Magnetic moments of Ca2VNbO6 (P21/m)

The starting structure is that of Ca2TaMoO6 (P21/m), with Mo replaced by V, and Ta replaced by Nb.

Method
VASP relaxed the atoms and the lattice in PBE+U, with PBE PAW potentials (O, Ca_pv, V_pv, Nb_pv), a 520 eV cutoff, Gaussian smearing of 0.05 eV, U = 3.25 eV on V d and 4×3×4 k-points along the computed cell's own vectors. r2SCAN was run once at that geometry, with no U, from the same starting spins. The spins are collinear and spin–orbit coupling is left out, so no moment has an orbital part. An atom's moment is the part within a sphere round it, so the atoms' moments needn't add up to the cell's. In a test, such moments on V to Ni lay typically 0.2 to 0.4 μB from measured ordered moments. In a test, a search of spin orders like the one below ended with antiparallel spins for three in four known antiferromagnets, and with parallel ones for seven in eight ferromagnets.

Computing times, on virtual CPUs of a shared server
Method | k-points | Work | Runs | Total CPU time
PBE+U (VASP) | 4×3×4 | 1 cell of 20 atoms, relaxed | 10 | 9.3 h
r2SCAN (VASP) | 4×3×4 | 1 cell of 20 atoms, fixed geometry | 1 | 81 min
A total includes any relaxation, mostly from another method's geometry, and further runs for band edges, spin states, other properties or references, whose cells and meshes can differ.

The PBE+U formation energy is against the pure elements, each relaxed by the same method but with no U on V. It includes the fitted corrections of Wang et al. (2021) that the Materials Project uses: −0.687 eV for each O and −1.700 eV for each V. In a test on known compounds, such values lay typically 0.05 eV per atom from measured enthalpies, and over 0.18 in one case of ten. It doesn't show whether the crystal is stable against other compounds.

Structure
The crystal is monoclinic (P21/m). Its 20-atom cell in extended XYZ format, in Å:
20
Lattice="5.4789 0 0.0315 0 7.8261 0 -0.0041 0 5.6669" pbc="T T T"
O 1.072 3.518 4.471
O 3.865 4.289 3.995
O 4.403 4.308 1.227
O 1.61 0.376 1.704
O 4.942 1.957 2.689
O 1.61 3.537 1.704
O 3.865 7.45 3.995
O 1.072 0.395 4.471
O 2.231 5.87 0.18
O 4.403 7.431 1.227
O 3.244 1.957 5.518
O 0.533 5.87 3.01
Ca 5.428 5.87 5.454
Ca 2.822 5.87 2.487
Ca 2.653 1.957 3.211
Ca 0.047 1.957 0.244
V 2.739 0 0.016
V 2.739 3.913 0.016
Nb -0.002 0 2.833
Nb -0.002 3.913 2.833

Spin moments in μB, in the same order of atoms:
PBE+U: 0.00 0.00 0.00 0.00 0.00 0.00 0.00 0.00 0.00 0.00 0.00 0.00 0.00 0.00 0.00 0.00 1.82 −1.82 0.04 −0.04
r2SCAN: 0.00 0.01 0.00 0.00 0.00 0.01 0.00 0.00 0.00 0.00 0.00 0.00 0.00 0.00 0.00 0.00 1.73 −1.73 0.07 −0.07

Results
Net spin moment of the 20-atom cell: PBE+U gives 0.00 μB, r2SCAN gives 0.00 μB
Formation energy: PBE+U gives −3.158 eV/atom
Volume: PBE+U gives 12.15 Å³ per atom

In PBE+U the state given has antiparallel spins that cancel, and a gap at the computed k-points. Its spins started with sizes of 3 μB on V. The crystal was first relaxed from a start with parallel spins, and one other pattern of signs was then tried at that geometry. That lay 193 meV per atom of V below the first state, so it was relaxed in its turn and is the one given. The first had parallel spins, with a net moment of 4.00 μB for this cell. An order that wasn't tried may lie lower. The relaxation kept the symmetry of the atoms and their starting spins. Any distortions of under 0.02 Å were then averaged out.